Relaxed structures: MgZrN2

Biaxial strain was applied to MgZrN2 in the (0001) plane. Positive strain is tensile. Indices refer to the conventional cell of the ordered crystal (R-3m). On the cubic axes of the simpler crystal in which Mg and Zr aren't told apart, (0001) is of the type {111}. The atoms and the rest of the lattice relaxed, so that the only stress is the imposed one.

MgZrN2 (R-3m), +1% biaxial strain in the (0001) plane, relaxed in r2SCAN (VASP):
{"group": "R-3m", "cell": {"a": 3.245, "c": 15.31}, "sites": [["Mg", "3a", 0, 0, 0], ["N", "6c", 0, 0, 0.246], ["Zr", "3b", 0, 0, 0.5]]}

MgZrN2 (R-3m), +1% biaxial strain in the (0001) plane, relaxed in PBEsol (Quantum ESPRESSO):
{"group": "R-3m", "cell": {"a": 3.232, "c": 15.254}, "sites": [["Mg", "3a", 0, 0, 0], ["N", "6c", 0, 0, 0.2456], ["Zr", "3b", 0, 0, 0.5]]}

MgZrN2 (R-3m), +2% biaxial strain in the (0001) plane, relaxed in r2SCAN (VASP):
{"group": "R-3m", "cell": {"a": 3.277, "c": 15.254}, "sites": [["Mg", "3a", 0, 0, 0], ["N", "6c", 0, 0, 0.2457], ["Zr", "3b", 0, 0, 0.5]]}

MgZrN2 (R-3m), +2% biaxial strain in the (0001) plane, relaxed in PBEsol (Quantum ESPRESSO):
{"group": "R-3m", "cell": {"a": 3.264, "c": 15.191}, "sites": [["Mg", "3a", 0, 0, 0], ["N", "6c", 0, 0, 0.2453], ["Zr", "3b", 0, 0, 0.5]]}

MgZrN2 (R-3m), +2% biaxial strain in the (0001) plane, relaxed in LDA (GPAW):
{"group": "R-3m", "cell": {"a": 3.234, "c": 15.008}, "sites": [["Mg", "3a", 0, 0, 0], ["N", "6c", 0, 0, 0.2454], ["Zr", "3b", 0, 0, 0.5]]}

MgZrN2 (R-3m), +2% biaxial strain in the (0001) plane, other dimensions held, relaxed in r2SCAN (VASP):
{"group": "R-3m", "cell": {"a": 3.277, "c": 15.367}, "sites": [["Mg", "3a", 0, 0, 0], ["N", "6c", 0, 0, 0.2454], ["Zr", "3b", 0, 0, 0.5]]}

MgZrN2 (R-3m), +2% biaxial strain in the (0001) plane, other dimensions held, relaxed in PBEsol (Quantum ESPRESSO):
{"group": "R-3m", "cell": {"a": 3.264, "c": 15.316}, "sites": [["Mg", "3a", 0, 0, 0], ["N", "6c", 0, 0, 0.245], ["Zr", "3b", 0, 0, 0.5]]}
